Monoclinic TaNb3As6P2 from first principles

TaNb3As6P2 was modelled from Nb2As3P (C2/m; itself made from NbAs2 by substitution) by replacing 25% of the Nb by Ta in an ordered pattern.

How was it computed?
VASP relaxed the cell in PBE, with PBE PAW potentials (P, As, Nb_sv, Ta_pv), a 450 eV cutoff, Gaussian smearing of 0.02 eV. A copy was also relaxed with the machine-learned potential MACE-MPA-0.

Computing times, on virtual CPUs of a shared server
Method | k-points | One run
PBE (VASP) | 8×8×2 | not given
r2SCAN (GPAW) | 8×8×2 | 6.7 min on 8 CPUs
MACE-MPA-0 | n/a | under 1 s on 1 CPU
One run is the wall time to compute the 12-atom cell from scratch, at fixed geometry with those k-points, plus any analysis of its bands, orbitals and charges, which differs between methods.

The formation energy's elemental references include orthorhombic P.

What does the calculation predict?
Property | Method and value
Formation energy (eV/atom) | PBE gives −0.551, MACE-MPA-0 gives −0.550
Volume per atom (Å³) | PBE gives 17.85, MACE-MPA-0 gives 17.62
Bulk modulus (GPa) | MACE-MPA-0 gives 150

It has no band gap in PBE.

What is known of its stability?
At 0 K, MACE-MPA-0 finds no imaginary vibration in a supercell of 48 atoms.

Where are the atoms?
The crystal is monoclinic (Cm). Its primitive cell in POSCAR format:
TaNb3As6P2
1.0
4.648 -1.6877 -0.0194
4.648 1.6877 -0.0194
-1.6993 0 13.6613
P As Ta Nb
2 6 1 3
Direct
0.1437 0.1437 0.5505
0.8559 0.8559 0.4498
0.6213 0.6213 0.7617
0.8757 0.8757 0.7337
0.3506 0.3506 0.9461
0.124 0.124 0.2666
0.3793 0.3793 0.2381
0.6495 0.6495 0.0535
0.0581 0.0581 0.901
0.4386 0.4386 0.5934
0.5611 0.5611 0.407
0.9422 0.9422 0.0985